Relaxed structures: Ba2Zr2Se3Te3

In Ba2Zr2Se3Te3, every Ba atom was replaced by Ca, Sr or Pb. Each began in the structure of Ba2Zr2Se3Te3, and the atoms and the lattice relaxed within its symmetry.

Sr2Zr2Se3Te3 (Amm2), held on the lattice of Ba2Zr2Se3Te3, relaxed in PBEsol (GPAW):
{"group": "Amm2", "cell": {"a": 6.394, "b": 7.189, "c": 13.039}, "sites": [["Se", "2b", 0.5, 0, 0.1632], ["Se", "4d", 0, 0.2351, 0.5798], ["Sr", "2a", 0, 0, 0.3777], ["Sr", "2b", 0.5, 0, 0.6738], ["Te", "2a", 0, 0, 0.8159], ["Te", "4e", 0.5, 0.2287, 0.3974], ["Zr", "4c", 0.245, 0, 0.0075]]}
